Ba2MgS3 (Immm)

Ba2MgS3 was built from Ba2SrS3 (Immm) by replacing Sr by Mg.

How was it computed?
PBEsol: plane-wave DFT (Quantum ESPRESSO), gave the structure
HSE06: hybrid DFT (VASP), at the PBEsol geometry
PET-OMAD-S: machine-learned potential, relaxed for itself

Computing times, on virtual CPUs of a shared Intel Xeon server
Method | k-points | One run
PBEsol (Quantum ESPRESSO) | 6×6×6 | 2.6 min on 2 CPUs
r2SCAN (VASP) | 6×6×6 | not given
DD-r2SCANH (VASP) | 3×3×3 | not given
HSE06 (VASP) | 4×4×4 | not given
PET-OMAD-S | n/a | under 1 s on 1 CPU
One run is the wall time to compute the 6-atom cell from scratch, at fixed geometry with those k-points, plus any analysis of its bands, orbitals and charges, which differs between methods. One run of DD-r2SCANH (VASP) leaves out the run for its permittivity. Semilocal runs correct the energies, forces and stresses of HSE06 (VASP) for a coarse k-mesh, and a single run's time leaves them out.

A machine-learned potential finds that this structure, once disturbed, distorts and gains at least 27 meV per atom. The formation energy's elemental references include the S8 molecule. The HSE06 k-mesh is coarse, which can put its gap about 0.05 eV off.

Where are the atoms?
The crystal is orthorhombic (Immm). Its primitive cell in extended XYZ format, in Å:
6
Lattice="-4.1401 0 0 0 6.1627 0 2.07 -3.0814 -6.3596" pbc="T T T"
S 0 3.081 0
S 0 3.081 -4.603
S -2.07 0 -1.756
Mg 0 0 0
Ba -2.07 3.081 -2.164
Ba 0 0 -4.196

Ba has 6 S at 2.99 to 3.20 Å; Mg has 6 S at 2.71 to 3.08 Å.

What is known of its stability?
At 0 K, PBEsol finds it unstable, with imaginary vibration at the zone centre (down to 149i cm⁻¹).

What does the calculation predict?
Band gap (eV): PBEsol gives 2.00, HSE06 gives 3.08
Formation energy (eV/atom): PBEsol gives −1.776, PET-OMAD-S gives −1.763
Volume per atom (Å³): PBEsol gives 27.04, PET-OMAD-S gives 26.93
Bulk modulus (GPa): PBEsol gives 49, PET-OMAD-S gives 48
Harmonic-mean electron mass (m_e): PBEsol gives 0.427, HSE06 gives 0.427
Shear modulus (GPa): PBEsol gives 23, PET-OMAD-S gives 23

In PBEsol the gap is nearly direct; the valence edge is mainly S p; the conduction edge is mainly Ba d.